Relaxed structures: VF4

The amount of O in a sheet of VF4 was varied, by putting it in place of one F atom (1-fold site) in cells of 20 and 10 atoms. In each cell the atoms and the in-plane lattice relaxed.

A sheet of VF4, spin-polarized, relaxed in RPBE (SIESTA):
10
Lattice="5.452 0 0 0 5.1437 0 0 0 16.2983" pbc="T T F"
F 0.123 0.548 6.492
F 2.849 2.024 6.492
F 1.073 3.552 7.695
F 3.799 4.163 7.695
V 0 0 8.149
V 2.726 2.572 8.149
F 1.653 0.98 8.604
F 4.379 1.591 8.604
F 2.603 3.12 9.807
F 5.329 4.596 9.807

O substituting for F (1-fold site) in a sheet of VF4, 6.25% O, spin-polarized, relaxed in LDA (VASP) (doubtful):
20
Lattice="5.4493 4.5607 0 -5.4504 4.5582 0 0 0 16.2983" pbc="T T F"
O -2.726 6.222 6.589
F 0.104 0.899 6.719
F -0.105 5.458 6.719
F 2.724 5.831 6.733
F -4.044 3.396 7.498
F -1.406 3.396 7.499
F 1.224 3.357 7.456
F -1.226 7.916 7.456
V -2.726 6.747 8.082
V -0.007 4.512 8.159
V 2.724 6.785 8.176
V 0.006 9.072 8.159
F -1.308 1.132 8.826
F -4.037 5.688 8.848
F -1.415 5.688 8.847
F 1.307 5.692 8.826
F 2.725 3.466 9.355
F -2.726 3.073 9.678
F -0.094 3.709 9.679
F 0.093 8.269 9.679

O substituting for F (1-fold site) in a sheet of VF4, 12.5% O, spin-polarized, relaxed in LDA (VASP) (doubtful):
10
Lattice="5.5044 -0.0008 0 -0.0008 4.6255 0 0 0 16.2983" pbc="T T F"
O 2.75 1.692 6.599
F 5.502 0.909 6.786
F 1.267 3.369 7.509
F 4.24 3.363 7.511
V 2.753 2.134 8.118
V 0.001 4.501 8.163
F 1.421 1.09 8.818
F 4.082 1.085 8.817
F 2.752 3.386 9.406
F -0.001 3.908 9.766
